Relaxed structures: KSr2InBr6

One point defect at a time was put into KSr2InBr6: Sr vacancy (site 1 of 2); K-on-Sr antisite (site 2 of 2). The perfect cell has 30 atoms. Its lattice was held, and the atoms relaxed.

KSr2InBr6 (R3), relaxed in PBEsol (our DFT code):
{"group": "R3", "cell": {"a": 7.997, "c": 20.307}, "sites": [["Br", "9b", 0.0641, 0.3586, 0.2816], ["Br", "9b", 0.0646, 0.7107, 0.7837], ["In", "3a", 0, 0, 0.5028], ["K", "3a", 0, 0, 0.9995], ["Sr", "3a", 0, 0, 0.2112], ["Sr", "3a", 0, 0, 0.7118]]}

A neutral Sr vacancy (site 1 of 2) in KSr2InBr6 (R3), 30-atom cell, relaxed in PBEsol (our DFT code):
29
Lattice="-3.9984 6.9254 0 3.9984 6.9254 0 0 0 -20.3071" pbc="T T T"
Br -1.208 2.602 -19.291
Br 2.349 4.578 -19.291
Br -1.141 6.671 -19.291
Sr 0 9.234 -18.024
In 0 4.617 -17.013
Br 1.421 7.413 -16.017
Br -2.287 8.914 -16.017
Br 0.867 11.375 -16.017
Sr 0 0 -14.551
K 0 9.234 -13.627
Br -0.878 2.151 -12.518
Br 2.575 5.09 -12.518
Br -1.697 6.611 -12.518
Sr 0 4.617 -10.984
In 0 0 -10.269
Br 1.397 2.758 -9.019
Br -2.309 4.336 -9.019
Br 0.911 6.757 -9.019
Sr 0 9.234 -7.593
K 0 4.617 -6.543
Br -1.258 7.483 -5.398
Br 2.145 9.02 -5.398
Br -0.887 11.199 -5.398
In 0 9.234 -3.78
Br 1.001 7.194 -2.287
Br -2.267 9.387 -2.287
Br 1.266 11.121 -2.287
Sr 0 4.617 -0.903
K 0 0 -0.682

A neutral Sr vacancy (site 1 of 2) in KSr2InBr6 (R3), 30-atom cell, relaxed in r2SCAN (VASP):
29
Lattice="-4.0536 7.021 0 4.0536 7.021 0 0 0 -20.5016" pbc="T T T"
Br -1.217 2.631 -19.486
Br 2.384 4.651 -19.486
Br -1.166 6.76 -19.486
Sr 0 9.361 -18.225
In 0 4.681 -17.132
Br 1.464 7.542 -16.187
Br -2.308 9.003 -16.187
Br 0.843 11.539 -16.187
Sr 0 0 -14.697
K 0 9.361 -13.77
Br -0.895 2.187 -12.65
Br 2.607 5.152 -12.65
Br -1.712 6.702 -12.65
Sr 0 4.681 -11.105
In 0 0 -10.348
Br 1.455 2.83 -9.119
Br -2.33 4.346 -9.119
Br 0.876 6.866 -9.119
Sr 0 9.361 -7.649
K 0 4.681 -6.616
Br -1.238 7.574 -5.419
Br 2.167 9.182 -5.419
Br -0.929 11.327 -5.419
In 0 9.361 -3.792
Br 1.021 7.314 -2.298
Br -2.284 9.501 -2.298
Br 1.263 11.269 -2.298
Sr 0 4.681 -0.919
K 0 0 -0.681

A neutral K-on-Sr antisite (site 2 of 2) in KSr2InBr6 (R3), 30-atom cell, spin-polarized, relaxed in PBEsol (our DFT code):
30
Lattice="-3.9984 6.9254 0 3.9984 6.9254 0 0 0 -20.3071" pbc="T T T"
Br -1.33 2.742 -19.218
Br 2.289 4.403 -19.218
Br -0.959 6.707 -19.218
Sr 0 9.234 -17.772
In 0 4.617 -17.142
Br 0.925 6.997 -15.937
Br -2.4 9.551 -15.937
Br 1.474 11.154 -15.937
K 0 0 -14.64
K 0 9.234 -13.143
Br -0.905 2.183 -12.501
Br 2.56 5.05 -12.501
Br -1.655 6.618 -12.501
Sr 0 4.617 -11.045
In 0 0 -10.428
Br 1.425 2.742 -9.103
Br -2.336 4.32 -9.103
Br 0.911 6.788 -9.103
Sr 0 9.234 -7.703
K 0 4.617 -6.815
Br -1.337 7.364 -5.645
Br 2.288 9.011 -5.645
Br -0.951 11.327 -5.645
Sr 0 0 -4.345
In 0 9.234 -3.461
Br 0.877 2.15 -2.361
Br -2.575 5.091 -2.361
Br 1.698 6.61 -2.361
Sr 0 4.617 -0.984
K 0 0 -0.071
